Relaxed structures: K2SnCl6

In K2SnCl6, every K atom was replaced by Li, Rb, Ag or Cs. Each began in the structure of K2SnCl6, and the atoms and the lattice relaxed within its symmetry.

Li2SnCl6 (Fm-3m), unstable to distortion according to a learned potential, relaxed in PBEsol (GPAW):
{"group": "Fm-3m", "cell": {"a": 9.649}, "sites": [["Cl", "24e", 0, 0, 0.2511], ["Li", "8c", 0.25, 0.25, 0.25], ["Sn", "4a", 0, 0, 0]]}

Ag2SnCl6 (Fm-3m), held on the lattice of K2SnCl6, relaxed in PBEsol (GPAW):
{"group": "Fm-3m", "cell": {"a": 9.92}, "sites": [["Ag", "8c", 0.25, 0.25, 0.25], ["Cl", "24e", 0, 0, 0.246], ["Sn", "4a", 0, 0, 0]]}
